Trigonal Cr2MoVN4 from first principles

This crystal was derived from Cr2MoVN4 (P-6m2; itself made from MoN by substitution) by rearranging the V and Cr atoms into a pattern of space group P3m1.

We optimised the atoms and lattice with plane-wave r2SCAN in our DFT code, keeping the symmetry. We then ran the hybrid HSE06 (our DFT code) on the result. For comparison we relaxed it with PBEsol (our DFT code).

Computing times, on virtual CPUs of a shared Intel Xeon server
Method | k-points | One run
r2SCAN (our DFT code) | 14×14×2 | 2.7 min on 1 CPU
r2SCAN (VASP) | 14×14×2 | not given
PBEsol (our DFT code) | 14×14×2 | 71 s on 1 CPU
r2SCAN (our DFT code, second run) | 14×14×2 | 3.6 min on 1 CPU
HLE17 (VASP) | 14×14×2 | not given
HSE06 (our DFT code) | 13×13×2 | 84 s on 8 CPUs
One run is the wall time to compute the 16-atom cell from scratch, at fixed geometry with those k-points, plus any analysis of its bands, orbitals and charges, which differs between methods.

The properties listed below are for a state with no moment on Cr. HSE06 tends to make a metal's bands too wide and its moments too large, so a GGA is often nearer to measurement. The density of states is a broadened average over interpolated bands, and can be 20% or more from the value at the Fermi level itself.

The crystal is trigonal, P3m1 (No. 156), with a = 2.761 Å, c = 21.041 Å. Its sites are N 1b (1/3, 2/3, 0.0601), 1b (1/3, 2/3, 0.5602), 1c (2/3, 1/3, 0.1862), 1c (2/3, 1/3, 0.6818), 1c (2/3, 1/3, 0.3194), 1c (2/3, 1/3, 0.8148), 1b (1/3, 2/3, 0.4408), 1b (1/3, 2/3, 0.9364); V 1a (0, 0, 0.9978), 1a (0, 0, 0.1224); Cr 1a (0, 0, 0.5007), 1a (0, 0, 0.6206), 1a (0, 0, 0.3810), 1a (0, 0, 0.8764); Mo 1a (0, 0, 0.2529), 1a (0, 0, 0.7485).

Method | Formation energy (eV/atom) | Volume per atom (Å³) | Density of states within 0.4 eV of E_F (states/eV per atom)
r2SCAN | −0.684 | 8.68 | 0.54
HSE06 | n/a | n/a | 0.34
PBEsol | −0.814 | 8.52 | 0.55

It has no band gap in r2SCAN, and the states at the Fermi level are mainly Cr d. It has none in HSE06 either.

At 0 K, the machine-learned potential PET-OMat-S finds it unstable, with imaginary vibration in a supercell of 64 atoms (down to 130i cm⁻¹). In r2SCAN another ordering, of space group P-6m2, lies 19 meV/atom lower.